Relaxed structures: K2PbO3

In K2PbO3, one Pb atom in 6 was replaced by Sc or Bi. All runs used one cell of 36 atoms, in which the atoms and the lattice relaxed.

K2PbO3 (Cmc21), relaxed in r2SCAN+rVV10:
{"group": "Cmc2_1", "cell": {"a": 10.56, "b": 6.893, "c": 5.983}, "sites": [["K", "8b", 0.1634, 0.1397, 0.9986], ["O", "4a", 0, 0.1219, 0.3554], ["O", "8b", 0.134, 0.4663, 0.7329], ["Pb", "4a", 0, 0.3991, 0.4682]]}

Sc substituting for Pb in K2PbO3 (Cmc21), 1 in 6, spin-polarized, relaxed in HSE06:
36
Lattice="5.3375 3.5052 5.979 -5.3375 3.5052 5.979 0 -6.9685 5.9549" pbc="T T T"
O 0 0.879 2.178
O 0 -0.831 5.253
Pb 0 -2.785 5.762
K -1.825 0.992 5.903
K 1.825 0.992 5.903
O -1.401 -3.257 7.333
O 1.401 -3.257 7.333
O -3.938 0.252 7.331
O 3.938 0.252 7.331
O -1.368 3.679 7.37
O 1.368 3.679 7.37
O 0 0.945 8.35
Pb 0 -4.173 8.746
Sc 0 2.982 8.78
K -1.804 -1.045 8.965
K 1.804 -1.045 8.965
K -3.574 2.551 8.965
K 3.574 2.551 8.965
O -1.4 -3.705 10.315
O 1.4 -3.705 10.315
O -3.943 -0.181 10.321
O 3.943 -0.181 10.321
O -1.38 3.315 10.28
O 1.38 3.315 10.28
O 0 -0.884 11.066
O 0 6.131 11.125
Pb 0 -2.797 11.75
Pb 0 4.193 11.699
K -1.728 1.002 11.908
K 1.728 1.002 11.908
K -3.6 -2.517 11.967
K 3.6 -2.517 11.967
O 0 0.938 14.088
Pb 0 2.857 14.711
K -1.734 -0.919 14.915
K 1.734 -0.919 14.915

Sc substituting for Pb in K2PbO3 (Cmc21), 1 in 6, spin-polarized, relaxed in PBEsol:
36
Lattice="5.3062 3.456 5.9576 -5.3062 3.456 5.9576 0 -6.9048 5.9534" pbc="T T T"
O 0 0.842 2.11
O 0 -0.82 5.134
Pb 0 -2.76 5.756
K -1.741 0.971 5.986
K 1.741 0.971 5.986
O -1.424 -3.202 7.344
O 1.424 -3.202 7.344
O -3.887 0.235 7.318
O 3.887 0.235 7.318
O -1.4 3.645 7.375
O 1.4 3.645 7.375
O 0 0.944 8.224
Pb 0 -4.146 8.743
Sc 0 2.818 8.721
K -1.729 -0.95 8.932
K 1.729 -0.95 8.932
K -3.555 2.506 8.935
K 3.555 2.506 8.935
O -1.392 3.223 10.246
O 1.392 3.223 10.246
O -1.423 -3.703 10.329
O 1.423 -3.703 10.329
O -3.885 -0.234 10.311
O 3.885 -0.234 10.311
O 0 6.071 11.049
O 0 -0.854 11.065
Pb 0 4.123 11.661
Pb 0 -2.783 11.754
K -3.566 -2.506 11.918
K 3.566 -2.506 11.918
K -1.726 0.983 11.877
K 1.726 0.983 11.877
O 0 0.841 14.006
Pb 0 2.763 14.674
K -1.729 -0.962 14.876
K 1.729 -0.962 14.876

Sc substituting for Pb in K2PbO3 (Cmc21), 1 in 6, spin-polarized, relaxed in r2SCAN:
36
Lattice="5.3182 3.478 5.9912 -5.3182 3.478 5.9912 0 -6.9097 5.9644" pbc="T T T"
O 0 0.843 2.161
O 0 -0.794 5.243
Pb 0 -2.756 5.779
K -1.803 1.006 5.946
K 1.803 1.006 5.946
O -1.421 -3.231 7.354
O 1.421 -3.231 7.354
O -3.9 0.242 7.35
O 3.9 0.242 7.35
O -1.383 3.64 7.397
O 1.383 3.64 7.397
O 0 0.933 8.359
Pb 0 -4.147 8.772
Sc 0 2.923 8.804
K -1.789 -1.018 8.968
K 1.789 -1.018 8.968
K -3.559 2.518 8.983
K 3.559 2.518 8.983
O -1.419 -3.663 10.345
O 1.419 -3.663 10.345
O -3.904 -0.18 10.348
O 3.904 -0.18 10.348
O -1.396 3.29 10.297
O 1.396 3.29 10.297
O 0 -0.832 11.085
O 0 6.111 11.125
Pb 0 4.166 11.725
Pb 0 -2.758 11.781
K -1.731 1.017 11.923
K 1.731 1.017 11.923
K -3.579 -2.48 11.976
K 3.579 -2.48 11.976
O 0 0.893 14.091
Pb 0 2.816 14.746
K -1.738 -0.932 14.933
K 1.738 -0.932 14.933

Sc substituting for Pb in K2PbO3 (Cmc21), 1 in 6, spin-polarized, relaxed in r2SCAN+rVV10:
36
Lattice="5.2858 3.4431 5.9643 -5.2858 3.4431 5.9643 0 -6.8383 5.9364" pbc="T T T"
O 0 0.813 2.139
O 0 -0.766 5.212
Pb 0 -2.723 5.759
K -1.793 1.006 5.926
K 1.793 1.006 5.926
O -1.421 -3.203 7.325
O 1.421 -3.203 7.325
O -3.869 0.239 7.324
O 3.869 0.239 7.324
O -1.382 3.608 7.369
O 1.382 3.608 7.369
O 0 0.905 8.307
Pb 0 -4.115 8.74
Sc 0 2.886 8.77
K -1.784 -1.009 8.919
K 1.784 -1.009 8.919
K -3.535 2.484 8.943
K 3.535 2.484 8.943
O -1.418 -3.62 10.304
O 1.418 -3.62 10.304
O -3.873 -0.18 10.307
O 3.873 -0.18 10.307
O -1.396 3.257 10.258
O 1.396 3.257 10.258
O 0 -0.798 11.011
O 0 6.07 11.059
Pb 0 -2.712 11.732
Pb 0 4.134 11.678
K -3.551 -2.446 11.918
K 3.551 -2.446 11.918
K -1.728 1.016 11.864
K 1.728 1.016 11.864
O 0 0.863 14.007
Pb 0 2.774 14.685
K -1.735 -0.929 14.861
K 1.735 -0.929 14.861

Bi substituting for Pb in K2PbO3 (Cmc21), 1 in 6, spin-polarized, relaxed in HSE06:
36
Lattice="5.3544 3.5032 6.0262 -5.3544 3.5032 6.0262 0 -7.012 6.0295" pbc="T T T"
O 0 0.899 2.163
O 0 -0.907 5.19
Pb 0 -2.824 5.817
K -1.754 0.949 6.015
K 1.754 0.949 6.015
O -1.396 -3.265 7.407
O 1.396 -3.265 7.407
O -3.959 0.261 7.445
O 3.959 0.261 7.445
O -1.401 3.746 7.363
O 1.401 3.746 7.363
O 0 0.914 8.19
Pb 0 -4.194 8.811
Bi 0 2.841 8.82
K -1.75 -0.959 9.039
K 1.75 -0.959 9.039
K -3.631 2.549 9.062
K 3.631 2.549 9.062
O -1.397 -3.752 10.402
O 1.397 -3.752 10.402
O -3.959 -0.252 10.437
O 3.959 -0.252 10.437
O -1.427 3.239 10.495
O 1.427 3.239 10.495
O 0 -0.902 11.18
O 0 6.086 11.208
Pb 0 -2.821 11.798
Pb 0 4.18 11.87
K -3.631 -2.559 12.056
K 3.631 -2.559 12.056
K -1.736 0.936 12.07
K 1.736 0.936 12.07
O 0 0.908 14.234
Pb 0 2.824 14.869
K -1.735 -0.944 15.077
K 1.735 -0.944 15.077

Bi substituting for Pb in K2PbO3 (Cmc21), 1 in 6, spin-polarized, relaxed in PBEsol:
36
Lattice="5.3283 3.4599 6.0305 -5.3283 3.4599 6.0305 0 -6.9302 6.0366" pbc="T T T"
O 0 0.841 2.129
O 0 -0.856 5.162
Pb 0 -2.78 5.83
K -1.742 0.943 6.024
K 1.742 0.943 6.024
O -1.422 -3.218 7.432
O 1.422 -3.218 7.432
O -1.416 3.714 7.403
O 1.416 3.714 7.403
O -3.906 0.263 7.454
O 3.906 0.263 7.454
O 0 0.859 8.166
Pb 0 -4.165 8.831
Bi 0 2.787 8.832
K -1.743 -0.96 9.05
K 1.743 -0.96 9.05
K -3.613 2.506 9.073
K 3.613 2.506 9.073
O -1.423 -3.728 10.436
O 1.423 -3.728 10.436
O -3.906 -0.265 10.457
O 3.906 -0.265 10.457
O -1.437 3.188 10.49
O 1.437 3.188 10.49
O 0 -0.847 11.154
O 0 6.059 11.17
Pb 0 -2.771 11.818
Pb 0 4.15 11.881
K -3.609 -2.523 12.074
K 3.609 -2.523 12.074
K -1.731 0.933 12.081
K 1.731 0.933 12.081
O 0 0.849 14.201
Pb 0 2.769 14.883
K -1.731 -0.939 15.09
K 1.731 -0.939 15.09

Bi substituting for Pb in K2PbO3 (Cmc21), 1 in 6, spin-polarized, relaxed in r2SCAN:
36
Lattice="5.3324 3.475 6.0452 -5.3324 3.475 6.0452 0 -6.9556 6.0486" pbc="T T T"
O 0 0.859 2.154
O 0 -0.867 5.19
Pb 0 -2.789 5.846
K -1.751 0.958 6.03
K 1.751 0.958 6.03
O -1.416 -3.244 7.442
O 1.416 -3.244 7.442
O -1.416 3.711 7.403
O 1.416 3.711 7.403
O -3.916 0.25 7.473
O 3.916 0.25 7.473
O 0 0.871 8.197
Pb 0 -4.173 8.852
Bi 0 2.8 8.856
K -1.75 -0.967 9.062
K 1.75 -0.967 9.062
K -3.609 2.514 9.086
K 3.609 2.514 9.086
O -1.417 -3.718 10.449
O 1.417 -3.718 10.449
O -3.916 -0.244 10.478
O 3.916 -0.244 10.478
O -1.443 3.22 10.526
O 1.443 3.22 10.526
O 0 -0.858 11.2
O 0 6.072 11.223
Pb 0 -2.783 11.847
Pb 0 4.161 11.914
K -3.608 -2.523 12.088
K 3.608 -2.523 12.088
K -1.737 0.946 12.105
K 1.737 0.946 12.105
O 0 0.867 14.263
Pb 0 2.788 14.924
K -1.737 -0.955 15.118
K 1.737 -0.955 15.118

Bi substituting for Pb in K2PbO3 (Cmc21), 1 in 6, spin-polarized, relaxed in r2SCAN+rVV10:
36
Lattice="5.2964 3.4376 6.0205 -5.2964 3.4376 6.0205 0 -6.8806 6.0236" pbc="T T T"
O 0 0.827 2.131
O 0 -0.834 5.157
Pb 0 -2.747 5.829
K -1.744 0.959 6.003
K 1.744 0.959 6.003
O -1.415 -3.213 7.417
O 1.415 -3.213 7.417
O -3.881 0.243 7.446
O 3.881 0.243 7.446
O -1.415 3.667 7.38
O 1.415 3.667 7.38
O 0 0.838 8.148
Pb 0 -4.14 8.823
Bi 0 2.758 8.826
K -1.744 -0.966 9.023
K 1.744 -0.966 9.023
K -3.578 2.477 9.046
K 3.578 2.477 9.046
O -1.416 -3.674 10.412
O 1.416 -3.674 10.412
O -3.881 -0.237 10.44
O 3.881 -0.237 10.44
O -1.444 3.192 10.487
O 1.444 3.192 10.487
O 0 -0.826 11.142
O 0 6.029 11.164
Pb 0 -2.741 11.806
Pb 0 4.127 11.871
K -3.578 -2.486 12.034
K 3.578 -2.486 12.034
K -1.731 0.947 12.055
K 1.731 0.947 12.055
O 0 0.835 14.192
Pb 0 2.747 14.87
K -1.731 -0.958 15.053
K 1.731 -0.958 15.053
